Relaxed structures: SrCaZr2O6

In SrCaZr2O6, every Zr atom was replaced by Ti, Nb, Sn or Hf. Each began in the structure of SrCaZr2O6, and the atoms and the lattice relaxed within its symmetry.

SrCaTi2O6 (Pmn21), relaxed in r2SCAN (VASP):
{"group": "Pmn2_1", "cell": {"a": 7.733, "b": 5.488, "c": 5.478}, "sites": [["Ca", "2a", 0, 0.7181, 0.5091], ["O", "2a", 0, 0.2622, 0.4526], ["O", "2a", 0, 0.7568, 0.0664], ["O", "4b", 0.2159, 0.969, 0.7161], ["O", "4b", 0.2241, 0.4813, 0.7652], ["Sr", "2a", 0, 0.2378, 0.9996], ["Ti", "4b", 0.2497, 0.247, 0.5049]]}

SrCaTi2O6 (Pmn21), relaxed in PBEsol (VASP):
{"group": "Pmn2_1", "cell": {"a": 7.693, "b": 5.466, "c": 5.452}, "sites": [["Ca", "2a", 0, 0.7153, 0.5106], ["O", "2a", 0, 0.2636, 0.4493], ["O", "2a", 0, 0.7576, 0.0703], ["O", "4b", 0.2138, 0.9677, 0.7144], ["O", "4b", 0.222, 0.4812, 0.7648], ["Sr", "2a", 0, 0.2361, 0.9993], ["Ti", "4b", 0.2495, 0.2467, 0.506]]}

SrCaNb2O6 (Pmn21), relaxed in PBEsol (VASP):
{"group": "Pmn2_1", "cell": {"a": 7.94, "b": 5.646, "c": 5.58}, "sites": [["Ca", "2a", 0, 0.7081, 0.5038], ["Nb", "4b", 0.2498, 0.7504, 0.0003], ["O", "2a", 0, 0.2672, 0.4478], ["O", "2a", 0, 0.7607, 0.0684], ["O", "4b", 0.2137, 0.9572, 0.7059], ["O", "4b", 0.2228, 0.4656, 0.7859], ["Sr", "2a", 0, 0.2212, 0.996]]}

SrCaSn2O6 (Pmn21), relaxed in PBEsol (VASP):
{"group": "Pmn2_1", "cell": {"a": 7.991, "b": 5.732, "c": 5.62}, "sites": [["Ca", "2a", 0, 0.6956, 0.5162], ["O", "2a", 0, 0.2862, 0.4201], ["O", "2a", 0, 0.7751, 0.1045], ["O", "4b", 0.1985, 0.9507, 0.698], ["O", "4b", 0.2031, 0.4667, 0.7855], ["Sn", "4b", 0.2493, 0.7523, 0.0004], ["Sr", "2a", 0, 0.214, 0.9914]]}

SrCaHf2O6 (Pmn21), relaxed in PBEsol (VASP):
{"group": "Pmn2_1", "cell": {"a": 8.014, "b": 5.743, "c": 5.635}, "sites": [["Ca", "2a", 0, 0.7003, 0.5143], ["Hf", "4b", 0.2492, 0.7526, 0.0004], ["O", "2a", 0, 0.2812, 0.4248], ["O", "2a", 0, 0.7723, 0.1013], ["O", "4b", 0.1997, 0.9531, 0.7012], ["O", "4b", 0.2061, 0.4686, 0.7818], ["Sr", "2a", 0, 0.2197, 0.9928]]}

SrCaTi2O6 (Pmn21), held on the lattice of SrCaZr2O6, relaxed in r2SCAN (VASP):
{"group": "Pmn2_1", "cell": {"a": 8.113, "b": 5.821, "c": 5.698}, "sites": [["Ca", "2a", 0, 0.6958, 0.5522], ["O", "2a", 0, 0.2626, 0.488], ["O", "2a", 0, 0.7493, 0.9706], ["O", "4b", 0.2443, 0.5547, 0.2625], ["O", "4b", 0.2453, 0.9562, 0.6892], ["Sr", "2a", 0, 0.2805, 0.0313], ["Ti", "4b", 0.2498, 0.7722, 0.0272]]}

SrCaTi2O6 (Pmn21), held on the lattice of SrCaZr2O6, relaxed in PBEsol (VASP):
{"group": "Pmn2_1", "cell": {"a": 8.068, "b": 5.795, "c": 5.666}, "sites": [["Ca", "2a", 0, 0.6885, 0.5684], ["O", "2a", 0, 0.268, 0.4676], ["O", "2a", 0, 0.7534, 0.9905], ["O", "4b", 0.2356, 0.964, 0.6925], ["O", "4b", 0.2387, 0.4585, 0.7564], ["Sr", "2a", 0, 0.2541, 0.025], ["Ti", "4b", 0.2483, 0.2348, 0.5254]]}
